Relaxed structures: ScAgGa

Films of ScAgGa with (11-20) faces were cut to different thicknesses. Each has the bulk's composition, and bare surfaces. The in-plane lattice was held at the bulk's, and all atoms relaxed.

ScAgGa (P63/mmc), relaxed in r2SCAN:
{"group": "P6_3/mmc", "cell": {"a": 4.456, "c": 6.429}, "sites": [["Ag", "2c", "1/3", "2/3", 0.25], ["Ga", "2d", "1/3", "2/3", 0.75], ["Sc", "2a", 0, 0, 0]]}

ScAgGa (P63/mmc), relaxed in PBEsol:
{"group": "P6_3/mmc", "cell": {"a": 4.443, "c": 6.274}, "sites": [["Ag", "2c", "1/3", "2/3", 0.25], ["Ga", "2d", "1/3", "2/3", 0.75], ["Sc", "2a", 0, 0, 0]]}

ScAgGa (P63/mmc), relaxed in r2SCAN+rVV10:
{"group": "P6_3/mmc", "cell": {"a": 4.443, "c": 6.379}, "sites": [["Ag", "2c", "1/3", "2/3", 0.25], ["Ga", "2d", "1/3", "2/3", 0.75], ["Sc", "2a", 0, 0, 0]]}

The (11-20) surface of ScAgGa (P63/mmc), 4.4 Å film, relaxed in r2SCAN:
12
Lattice="6.4289 0 0 0 7.7175 0 0 0 15.2217" pbc="T T F"
Ag 4.822 1.261 6.274
Ag 1.607 6.457 6.274
Ga 1.607 1.512 6.437
Ga 4.822 6.205 6.437
Sc 0 3.859 6.912
Sc 3.214 3.859 6.912
Sc 0 0 8.309
Sc 3.214 0 8.309
Ga 4.822 2.347 8.785
Ga 1.607 5.371 8.785
Ag 1.607 2.598 8.948
Ag 4.822 5.12 8.948

The (11-20) surface of ScAgGa (P63/mmc), 4.4 Å film, relaxed in PBEsol:
12
Lattice="6.2739 0 0 0 7.6962 0 0 0 15.2217" pbc="T T F"
Ag 4.705 1.263 6.303
Ag 1.568 6.433 6.303
Ga 1.568 1.475 6.431
Ga 4.705 6.222 6.431
Sc 0 3.848 6.875
Sc 3.137 3.848 6.875
Sc 0 0 8.346
Sc 3.137 0 8.346
Ga 4.705 2.374 8.79
Ga 1.568 5.323 8.79
Ag 1.568 2.585 8.919
Ag 4.705 5.111 8.919

The (11-20) surface of ScAgGa (P63/mmc), 4.4 Å film, relaxed in r2SCAN+rVV10:
12
Lattice="6.3788 0 0 0 7.6954 0 0 0 15.2217" pbc="T T F"
Ag 4.784 1.26 6.281
Ag 1.595 6.436 6.281
Ga 1.595 1.498 6.431
Ga 4.784 6.197 6.431
Sc 0 3.848 6.902
Sc 3.189 3.848 6.902
Sc 0 0 8.32
Sc 3.189 0 8.32
Ga 4.784 2.349 8.791
Ga 1.595 5.346 8.791
Ag 1.595 2.588 8.941
Ag 4.784 5.107 8.941

The (11-20) surface of ScAgGa (P63/mmc), 6.7 Å film, relaxed in r2SCAN:
18
Lattice="6.4289 0 0 0 7.7175 0 0 0 17.4434" pbc="T T F"
Ga 1.607 1.415 6.342
Ga 4.822 6.303 6.342
Ag 4.822 1.176 6.454
Ag 1.607 6.542 6.454
Sc 0 3.859 6.619
Sc 3.214 3.859 6.619
Sc 0 0 8.722
Sc 3.214 0 8.722
Ag 1.607 2.545 8.722
Ga 4.822 2.526 8.722
Ga 1.607 5.191 8.722
Ag 4.822 5.173 8.722
Sc 0 3.859 10.825
Sc 3.214 3.859 10.825
Ag 4.822 1.176 10.989
Ag 1.607 6.542 10.989
Ga 1.607 1.415 11.101
Ga 4.822 6.303 11.101

The (11-20) surface of ScAgGa (P63/mmc), 6.7 Å film, relaxed in PBEsol:
18
Lattice="6.2739 0 0 0 7.6962 0 0 0 17.4434" pbc="T T F"
Ga 1.568 1.394 6.353
Ga 4.705 6.303 6.353
Ag 4.705 1.183 6.471
Ag 1.568 6.513 6.471
Sc 0 3.848 6.616
Sc 3.137 3.848 6.616
Sc 0 0 8.722
Sc 3.137 0 8.722
Ag 1.568 2.537 8.722
Ga 4.705 2.532 8.722
Ga 1.568 5.164 8.722
Ag 4.705 5.159 8.722
Sc 0 3.848 10.828
Sc 3.137 3.848 10.828
Ag 4.705 1.183 10.972
Ag 1.568 6.513 10.972
Ga 1.568 1.394 11.091
Ga 4.705 6.303 11.091

The (11-20) surface of ScAgGa (P63/mmc), 6.7 Å film, relaxed in r2SCAN+rVV10:
18
Lattice="6.3788 0 0 0 7.6954 0 0 0 17.4434" pbc="T T F"
Ga 1.595 1.405 6.348
Ga 4.784 6.29 6.348
Ag 4.784 1.178 6.46
Ag 1.595 6.517 6.46
Sc 0 3.848 6.611
Sc 3.189 3.848 6.611
Sc 0 0 8.722
Sc 3.189 0 8.722
Ag 1.595 2.537 8.722
Ga 4.784 2.522 8.722
Ga 1.595 5.173 8.722
Ag 4.784 5.159 8.722
Sc 0 3.848 10.833
Sc 3.189 3.848 10.833
Ag 4.784 1.178 10.983
Ag 1.595 6.517 10.983
Ga 1.595 1.405 11.096
Ga 4.784 6.29 11.096

The (11-20) surface of ScAgGa (P63/mmc), 8.9 Å film, relaxed in r2SCAN:
24
Lattice="6.4289 0 0 0 7.7175 0 0 0 19.6652" pbc="T T F"
Ag 4.822 1.158 6.4
Ga 1.607 1.471 6.42
Ga 4.822 6.247 6.42
Ag 1.607 6.559 6.4
Sc 0 3.859 6.641
Sc 3.214 3.859 6.641
Sc 0 0 8.607
Sc 3.214 0 8.607
Ga 4.822 2.563 8.635
Ga 1.607 5.155 8.635
Ag 1.607 2.577 8.844
Ag 4.822 5.141 8.844
Ag 4.822 1.282 10.821
Ag 1.607 6.436 10.821
Ga 1.607 1.296 11.03
Ga 4.822 6.421 11.03
Sc 0 3.859 11.058
Sc 3.214 3.859 11.058
Sc 0 0 13.024
Sc 3.214 0 13.024
Ga 4.822 2.388 13.245
Ga 1.607 5.33 13.245
Ag 1.607 2.701 13.265
Ag 4.822 5.017 13.265

The (11-20) surface of ScAgGa (P63/mmc), 8.9 Å film, relaxed in PBEsol:
24
Lattice="6.2739 0 0 0 7.6962 0 0 0 19.6652" pbc="T T F"
Ag 4.705 1.176 6.422
Ga 1.568 1.44 6.418
Ga 4.705 6.256 6.418
Ag 1.568 6.52 6.422
Sc 0 3.848 6.627
Sc 3.137 3.848 6.627
Sc 0 0 8.622
Sc 3.137 0 8.622
Ga 4.705 2.561 8.659
Ga 1.568 5.135 8.659
Ag 1.568 2.566 8.825
Ag 4.705 5.131 8.825
Ag 4.705 1.282 10.84
Ag 1.568 6.414 10.84
Ga 1.568 1.287 11.007
Sc 0 3.848 11.043
Sc 3.137 3.848 11.043
Ga 4.705 6.409 11.007
Sc 0 0 13.038
Sc 3.137 0 13.038
Ga 4.705 2.408 13.247
Ag 1.568 2.672 13.243
Ag 4.705 5.024 13.243
Ga 1.568 5.288 13.247

The (11-20) surface of ScAgGa (P63/mmc), 8.9 Å film, relaxed in r2SCAN+rVV10:
24
Lattice="6.3788 0 0 0 7.6954 0 0 0 19.6652" pbc="T T F"
Ag 4.784 1.163 6.412
Ga 1.595 1.457 6.423
Ga 4.784 6.238 6.423
Ag 1.595 6.532 6.412
Sc 0 3.848 6.637
Sc 3.189 3.848 6.637
Sc 0 0 8.616
Sc 3.189 0 8.616
Ga 4.784 2.559 8.644
Ga 1.595 5.137 8.644
Ag 1.595 2.567 8.84
Ag 4.784 5.129 8.84
Ag 4.784 1.281 10.825
Ag 1.595 6.414 10.825
Ga 1.595 1.289 11.021
Sc 0 3.848 11.049
Sc 3.189 3.848 11.049
Ga 4.784 6.407 11.021
Sc 0 0 13.028
Sc 3.189 0 13.028
Ga 4.784 2.391 13.242
Ga 1.595 5.305 13.242
Ag 1.595 2.685 13.254
Ag 4.784 5.011 13.254
